Relaxed structures: Mg4PtCu

Films of Mg4PtCu with (100) faces were cut to different thicknesses. Each has the bulk's composition, and bare surfaces. The in-plane lattice was held at the bulk's, and all atoms relaxed.

Mg4PtCu (I422), relaxed in r2SCAN+D3(BJ)-ATM:
{"group": "I422", "cell": {"a": 6.371, "c": 5.285}, "sites": [["Cu", "2b", 0, 0, 0.5], ["Mg", "8j", 0.1708, 0.3292, 0.25], ["Pt", "2a", 0, 0, 0]]}

The (100) surface of Mg4PtCu (I422), 6.4 Å film, relaxed in r2SCAN:
12
Lattice="6.4057 0 0 0 5.3075 0 0 0 18.3987" pbc="T T F"
Mg 5.182 1.429 6.616
Mg 1.223 3.878 6.616
Cu 3.203 0 7.659
Pt 3.203 2.654 7.782
Mg 1.078 1.3 8.582
Mg 5.327 4.007 8.582
Mg 4.281 1.354 9.817
Mg 2.125 3.954 9.817
Pt 0 0 10.616
Cu 0 2.654 10.74
Mg 1.979 1.225 11.782
Mg 4.426 4.083 11.782

The (100) surface of Mg4PtCu (I422), 6.4 Å film, relaxed in PBEsol:
12
Lattice="6.4093 0 0 0 5.2695 0 0 0 18.3987" pbc="T T F"
Mg 5.18 1.407 6.601
Mg 1.23 3.863 6.601
Cu 3.205 0 7.67
Pt 3.205 2.635 7.783
Mg 1.07 1.294 8.574
Mg 5.339 3.976 8.574
Mg 4.275 1.341 9.825
Mg 2.135 3.929 9.825
Pt 0 0 10.616
Cu 0 2.635 10.729
Mg 1.975 1.228 11.798
Mg 4.434 4.042 11.798

The (100) surface of Mg4PtCu (I422), 6.4 Å film, relaxed in r2SCAN+D3(BJ)-ATM:
12
Lattice="6.3709 0 0 0 5.2856 0 0 0 18.3987" pbc="T T F"
Mg 5.167 1.413 6.62
Mg 1.204 3.872 6.62
Cu 3.185 0 7.659
Pt 3.185 2.643 7.776
Mg 1.07 1.297 8.588
Mg 5.301 3.989 8.588
Mg 4.255 1.346 9.811
Mg 2.115 3.94 9.811
Pt 0 0 10.622
Cu 0 2.643 10.74
Mg 1.981 1.23 11.779
Mg 4.39 4.056 11.779

The (100) surface of Mg4PtCu (I422), 9.6 Å film, relaxed in r2SCAN:
18
Lattice="6.4057 0 0 0 5.3075 0 0 0 21.6036" pbc="T T F"
Mg 5.214 1.439 6.614
Mg 1.192 3.869 6.614
Cu 3.203 0 7.61
Pt 3.203 2.654 7.75
Mg 1.087 1.306 8.646
Mg 5.319 4.001 8.646
Mg 4.306 1.313 9.737
Mg 2.1 3.995 9.737
Pt 0 0 10.802
Cu 0 2.654 10.802
Mg 2.1 1.313 11.867
Mg 4.306 3.995 11.867
Mg 5.319 1.306 12.957
Mg 1.087 4.001 12.957
Pt 3.203 2.654 13.853
Cu 3.203 0 13.993
Mg 1.192 1.439 14.989
Mg 5.214 3.869 14.989

The (100) surface of Mg4PtCu (I422), 9.6 Å film, relaxed in PBEsol:
18
Lattice="6.4093 0 0 0 5.2695 0 0 0 21.6036" pbc="T T F"
Mg 5.205 1.419 6.588
Mg 1.204 3.851 6.588
Cu 3.205 0 7.617
Pt 3.205 2.635 7.749
Mg 1.078 1.298 8.637
Mg 5.331 3.972 8.637
Mg 4.306 1.303 9.739
Mg 2.103 3.966 9.739
Pt 0 0 10.802
Cu 0 2.635 10.802
Mg 2.103 1.303 11.864
Mg 4.306 3.966 11.864
Mg 5.331 1.298 12.966
Mg 1.078 3.972 12.966
Pt 3.205 2.635 13.854
Cu 3.205 0 13.986
Mg 1.204 1.419 15.016
Mg 5.205 3.851 15.016

The (100) surface of Mg4PtCu (I422), 9.6 Å film, relaxed in r2SCAN+D3(BJ)-ATM:
18
Lattice="6.3709 0 0 0 5.2856 0 0 0 21.6036" pbc="T T F"
Mg 5.199 1.421 6.625
Mg 1.172 3.865 6.625
Cu 3.185 0 7.617
Pt 3.185 2.643 7.748
Mg 1.081 1.303 8.657
Mg 5.29 3.983 8.657
Mg 4.275 1.309 9.742
Mg 2.096 3.977 9.742
Pt 0 0 10.802
Cu 0 2.643 10.802
Mg 2.096 1.309 11.862
Mg 4.275 3.977 11.862
Mg 5.29 1.303 12.946
Mg 1.081 3.983 12.946
Pt 3.185 2.643 13.856
Cu 3.185 0 13.986
Mg 1.172 1.421 14.979
Mg 5.199 3.865 14.979

The (100) surface of Mg4PtCu (I422), 12.8 Å film, relaxed in r2SCAN:
24
Lattice="6.4057 0 0 0 5.3075 0 0 0 24.8084" pbc="T T F"
Mg 5.218 1.435 6.61
Mg 1.188 3.872 6.61
Cu 3.203 0 7.597
Pt 3.203 2.654 7.724
Mg 1.094 1.305 8.643
Mg 5.311 4.003 8.643
Mg 4.287 1.326 9.74
Mg 2.119 3.982 9.74
Pt 0 0 10.764
Cu 0 2.654 10.762
Mg 2.099 1.32 11.92
Mg 4.307 3.987 11.92
Mg 5.302 1.333 12.889
Mg 1.104 3.974 12.889
Cu 3.203 0 14.047
Pt 3.203 2.654 14.045
Mg 1.084 1.328 15.068
Mg 5.322 3.979 15.068
Mg 4.297 1.349 16.166
Mg 2.109 3.958 16.166
Pt 0 0 17.085
Cu 0 2.654 17.212
Mg 2.015 1.219 18.198
Mg 4.391 4.089 18.198

The (100) surface of Mg4PtCu (I422), 12.8 Å film, relaxed in PBEsol:
24
Lattice="6.4093 0 0 0 5.2695 0 0 0 24.8084" pbc="T T F"
Mg 5.212 1.411 6.595
Mg 1.197 3.858 6.595
Cu 3.205 0 7.608
Pt 3.205 2.635 7.726
Mg 1.086 1.299 8.637
Mg 5.324 3.971 8.637
Mg 4.287 1.314 9.745
Mg 2.122 3.955 9.745
Pt 0 0 10.767
Cu 0 2.635 10.764
Mg 2.104 1.311 11.914
Mg 4.305 3.958 11.914
Mg 5.309 1.323 12.895
Mg 1.101 3.946 12.895
Cu 3.205 0 14.044
Pt 3.205 2.635 14.041
Mg 1.083 1.32 15.063
Mg 5.326 3.949 15.063
Mg 4.29 1.336 16.171
Mg 2.119 3.934 16.171
Pt 0 0 17.083
Cu 0 2.635 17.2
Mg 2.008 1.224 18.214
Mg 4.402 4.046 18.214

The (100) surface of Mg4PtCu (I422), 12.8 Å film, relaxed in r2SCAN+D3(BJ)-ATM:
24
Lattice="6.3709 0 0 0 5.2856 0 0 0 24.8084" pbc="T T F"
Mg 5.202 1.417 6.628
Mg 1.169 3.869 6.628
Cu 3.185 0 7.613
Pt 3.185 2.643 7.732
Mg 1.088 1.301 8.661
Mg 5.283 3.984 8.661
Mg 4.256 1.321 9.754
Mg 2.114 3.965 9.754
Pt 0 0 10.772
Cu 0 2.643 10.77
Mg 2.092 1.315 11.918
Mg 4.279 3.97 11.918
Mg 5.277 1.327 12.89
Mg 1.094 3.958 12.89
Cu 3.185 0 14.039
Pt 3.185 2.643 14.037
Mg 1.071 1.322 15.054
Mg 5.3 3.964 15.054
Mg 4.273 1.342 16.148
Mg 2.098 3.944 16.148
Pt 0 0 17.077
Cu 0 2.643 17.196
Mg 2.016 1.226 18.18
Mg 4.354 4.06 18.18
